Computed properties of LaCuGa2Al (Imm2)

This crystal was built from LaPtGa2Al (Imm2) by replacing Pt by Cu.

Our DFT code relaxed the cell in r2SCAN, with our DFT code's soft PAW datasets, plane waves to 500 eV, Gaussian smearing of 0.1 eV. A copy was also relaxed with PBEsol (our DFT code).

Computing times, on virtual CPUs of a shared AMD EPYC server
Method | k-points | One run
r2SCAN (our DFT code) | 9×9×9 | 75 s on 1 CPU
PBEsol (our DFT code) | 9×9×9 | 56 s on 1 CPU
SCAN (GPAW) | 9×9×9 | not given
HSE06 (our DFT code) | 7×7×7 | 76 s on 4 CPUs
HISS+SOC (our DFT code) | 7×7×7 | 5 min on 12 CPUs
One run is the wall time to compute the 5-atom cell from scratch, at fixed geometry with those k-points, plus any analysis of its bands, orbitals and charges, which differs between methods.

The plasma energy is the unscreened one, from the bands' slopes on the Fermi surface, which was sampled on a fine grid of its own, and not on the k-mesh. It is not the plasmon's energy, which is shifted by transitions between bands. Among metals that have been measured, Drude fits to optical data mostly come within 10% of such values for simple and noble metals. They are up to about 40% lower for transition metals and their compounds, and lower still for strongly correlated ones. The mean over directions is a root mean square. The resistivity is only the part that phonons cause in a perfect, ordered crystal, by the Boltzmann equation with harmonic phonons and no thermal expansion. In tests, half of 74 compounds measured 1.1 to 2 times r2SCAN's value, or 1.2 to 2.1 times PBEsol's, in part from their defects. A quarter measured more, carbides often several times as much, and a few about a third less than was computed. The mean over directions is the inverse of the mean conductivity, and is near a polycrystal's value.

Property | r2SCAN | PBEsol
Formation energy (eV/atom) | −0.601 | −0.568
Volume per atom (Å³) | 19.14 | 18.69
Resistivity from phonons at 300 K (mean over directions), in μΩ cm | 16.9 | 16.5
Drude plasma energy (mean over directions), in eV | 4.46 | 4.32

It has no band gap in r2SCAN. It has none in HSE06 or HISS+SOC either.

At 0 K, r2SCAN finds no imaginary vibration in a supercell of 135 atoms.

The crystal is orthorhombic, Imm2 (No. 44), with a = 4.236 Å, b = 4.258 Å, c = 10.611 Å. Its sites are Al 2b (0, 1/2, 0.2588); Ga 2a (0, 0, 0.4122), 2b (1/2, 0, 0.2575); La 2a (0, 0, 0.0067); Cu 2a (0, 0, 0.6415).